Relaxed structures: W2MoGe2Si4

Films of W2MoGe2Si4 with (100) faces were cut to different thicknesses. Each has the bulk's composition, and bare surfaces. Indices refer to the conventional cell of the ordered crystal (Fmm2). The in-plane lattice was held at the bulk's, and all atoms relaxed.

W2MoGe2Si4 (Fmm2), relaxed in r2SCAN (VASP):
{"group": "Fmm2", "cell": {"a": 4.597, "b": 13.78, "c": 7.933}, "sites": [["Ge", "8c", 0, 0.1668, 0.8324], ["Mo", "4a", 0, 0, 0.6629], ["Si", "4a", 0, 0, 0.0045], ["Si", "4a", 0, 0, 0.3295], ["Si", "8c", 0, 0.1641, 0.5035], ["W", "8c", 0, 0.1652, 0.1656]]}

W2MoGe2Si4 (Fmm2), relaxed in PBEsol (GPAW):
{"group": "Fmm2", "cell": {"a": 4.581, "b": 13.733, "c": 7.949}, "sites": [["Ge", "8c", 0, 0.1667, 0.8327], ["Mo", "4a", 0, 0, 0.6631], ["Si", "4a", 0, 0, 0.004], ["Si", "4a", 0, 0, 0.3301], ["Si", "8c", 0, 0.1642, 0.5031], ["W", "8c", 0, 0.1652, 0.1656]]}

The (100) surface of W2MoGe2Si4 (Fmm2), 4.6 Å film, relaxed in r2SCAN (VASP):
18
Lattice="7.9502 -0.0168 0 -3.9775 6.8837 0 0 0 15.2893" pbc="T T F"
Ge 3.341 1.261 6.074
Ge -0.572 3.525 6.074
Si 6.018 0.96 6.341
Si -2.167 5.696 6.341
Mo 0.65 1.123 6.452
Si 2.034 3.517 6.623
Si 3.26 5.636 6.633
W 4.696 3.412 6.898
W 0.617 5.772 6.898
W 6.581 2.321 8.391
W -1.268 6.863 8.391
Si 0.048 0.083 8.666
Si 1.274 2.202 8.657
Mo 2.636 4.556 8.837
Si 3.797 2.245 8.948
Si 0.054 4.411 8.948
Ge 5.392 0.075 9.216
Ge -2.623 4.711 9.216

The (100) surface of W2MoGe2Si4 (Fmm2), 4.6 Å film, relaxed in PBEsol (GPAW):
18
Lattice="7.9341 0.0015 0 -3.9535 6.8789 0 0 0 15.2893" pbc="T T F"
Ge 3.326 1.265 6.102
Ge -0.561 3.513 6.102
Si 5.999 0.986 6.345
Si -2.136 5.692 6.345
Mo 0.651 1.125 6.473
Si 2.037 3.522 6.61
Si 3.273 5.657 6.622
W 4.696 3.424 6.893
W 0.627 5.778 6.893
W 6.571 2.339 8.396
W -1.248 6.863 8.396
Si 0.047 0.082 8.68
Si 1.282 2.217 8.667
Mo 2.641 4.565 8.816
Si 3.808 2.254 8.944
Si 0.056 4.424 8.944
Ge 5.383 0.075 9.187
Ge -2.618 4.703 9.187

The (100) surface of W2MoGe2Si4 (Fmm2), 6.9 Å film, relaxed in r2SCAN (VASP):
27
Lattice="7.9502 -0.0168 0 -3.9775 6.8837 0 0 0 17.5786" pbc="T T F"
Ge 3.285 1.081 6.282
Ge -0.701 3.387 6.282
Si 5.997 1.145 6.509
Si 2.023 3.496 6.529
Si 3.285 5.678 6.504
Si -1.996 5.77 6.509
Mo 0.649 1.122 6.639
W 4.603 3.433 6.642
W 0.681 5.702 6.642
Si 0.024 0.042 8.789
W 2.658 0.038 8.789
Ge 5.296 0.015 8.789
W -1.292 2.323 8.789
Si 1.314 2.271 8.789
Si 3.944 2.323 8.789
Ge -2.627 4.599 8.789
Si 0.048 4.577 8.789
Mo 2.653 4.586 8.789
Mo 0.649 1.122 10.939
W 4.603 3.433 10.937
W 0.681 5.702 10.937
Si 2.023 3.496 11.049
Si 5.997 1.145 11.069
Si 3.285 5.678 11.075
Si -1.996 5.77 11.069
Ge 3.285 1.081 11.296
Ge -0.701 3.387 11.296

The (100) surface of W2MoGe2Si4 (Fmm2), 6.9 Å film, relaxed in PBEsol (GPAW):
27
Lattice="7.9341 0.0015 0 -3.9535 6.8789 0 0 0 17.5786" pbc="T T F"
Ge 3.284 1.105 6.302
Ge -0.679 3.397 6.302
Si 5.987 1.156 6.508
Si 2.021 3.493 6.536
Si 3.295 5.696 6.507
Si -1.982 5.766 6.508
Mo 0.651 1.125 6.656
W 4.609 3.442 6.65
W 0.686 5.711 6.65
Si 0.018 0.031 8.789
W 2.649 0.041 8.789
Ge 5.287 0.025 8.789
W -1.285 2.317 8.789
Si 1.319 2.28 8.789
Si 3.94 2.325 8.789
Ge -2.614 4.596 8.789
Si 0.052 4.575 8.789
Mo 2.658 4.594 8.789
Mo 0.651 1.125 10.922
W 4.609 3.442 10.928
W 0.686 5.711 10.928
Si 2.021 3.493 11.043
Si 5.987 1.156 11.071
Si 3.295 5.696 11.072
Si -1.982 5.766 11.071
Ge 3.284 1.105 11.277
Ge -0.679 3.397 11.277

The (100) surface of W2MoGe2Si4 (Fmm2), 9.2 Å film, relaxed in r2SCAN (VASP):
36
Lattice="7.9502 -0.0168 0 -3.9775 6.8837 0 0 0 19.8678" pbc="T T F"
Ge 3.269 1.074 6.287
Ge -0.698 3.369 6.287
Si 5.99 1.154 6.482
Si 2.041 3.527 6.523
Si 3.282 5.672 6.531
Si -1.986 5.768 6.482
Mo 0.642 1.11 6.619
W 4.608 3.438 6.618
W 0.683 5.708 6.618
Si 0.014 0.025 8.782
W 2.637 0.014 8.781
Ge 5.295 0.003 8.785
W -1.302 2.293 8.781
Si 1.318 2.278 8.751
Si 3.954 2.322 8.754
Ge -2.637 4.592 8.785
Si 0.042 4.585 8.754
Mo 2.644 4.57 8.843
Mo 0.658 1.137 11.025
Ge 3.327 1.141 11.083
Si 6.006 1.135 11.114
W 4.623 3.447 11.086
Ge -0.669 3.453 11.083
Si 2.001 3.458 11.086
W 0.684 5.726 11.086
Si 3.304 5.712 11.117
Si -2.01 5.772 11.114
Mo 2.629 4.544 13.249
W 2.622 0.004 13.25
Si 0.054 0.094 13.344
Si 1.295 2.239 13.337
W -1.303 2.275 13.25
Si 3.978 2.318 13.386
Si 0.026 4.604 13.386
Ge 5.255 4.507 13.581
Ge 1.288 6.803 13.581

The (100) surface of W2MoGe2Si4 (Fmm2), 9.2 Å film, relaxed in PBEsol (GPAW):
36
Lattice="7.9341 0.0015 0 -3.9535 6.8789 0 0 0 19.8678" pbc="T T F"
Ge 3.268 1.098 6.306
Ge -0.677 3.381 6.306
Si 5.978 1.162 6.486
Si 2.039 3.524 6.528
Si 3.292 5.691 6.533
Si -1.972 5.762 6.486
Mo 0.645 1.114 6.636
W 4.613 3.447 6.626
W 0.689 5.717 6.626
Si 0.011 0.019 8.789
W 2.63 0.017 8.789
Ge 5.285 0.015 8.789
W -1.296 2.289 8.789
Si 1.322 2.286 8.759
Si 3.951 2.327 8.756
Ge -2.622 4.589 8.789
Si 0.048 4.585 8.756
Mo 2.649 4.579 8.845
Mo 0.659 1.139 11.023
Si 5.992 1.146 11.111
Ge 3.322 1.15 11.079
Ge -0.659 3.453 11.079
Si 2.001 3.459 11.079
W 4.62 3.458 11.079
W 0.694 5.729 11.079
Si 3.313 5.726 11.109
Si -1.993 5.766 11.111
W 2.623 0.007 13.242
W -1.301 2.277 13.242
Mo 2.635 4.554 13.232
Si 0.049 0.084 13.34
Si 1.302 2.25 13.334
Si 3.972 2.323 13.382
Si 0.034 4.601 13.382
Ge 5.259 4.539 13.561
Ge 1.313 6.821 13.561
